Relaxed structures: GaAlBN3

In GaAlBN3, every Ga atom was replaced by Sc, Y or In. Each began in the structure of GaAlBN3, and the atoms and the lattice relaxed within its symmetry.

ScAlBN3 (P3m1), held on the lattice of GaAlBN3, relaxed in PBE (VASP):
{"group": "P3m1", "cell": {"a": 2.993, "c": 14.667}, "sites": [["Al", "1a", 0, 0, 0.1679], ["Al", "1b", "1/3", "2/3", 0.6695], ["B", "1a", 0, 0, 0.5107], ["B", "1a", 0, 0, 0.8098], ["N", "1a", 0, 0, 0.0439], ["N", "1a", 0, 0, 0.4112], ["N", "1a", 0, 0, 0.7084], ["N", "1b", "1/3", "2/3", 0.2109], ["N", "1b", "1/3", "2/3", 0.5429], ["N", "1b", "1/3", "2/3", 0.8413], ["Sc", "1b", "1/3", "2/3", 0.3512], ["Sc", "1b", "1/3", "2/3", 0.9823]]}
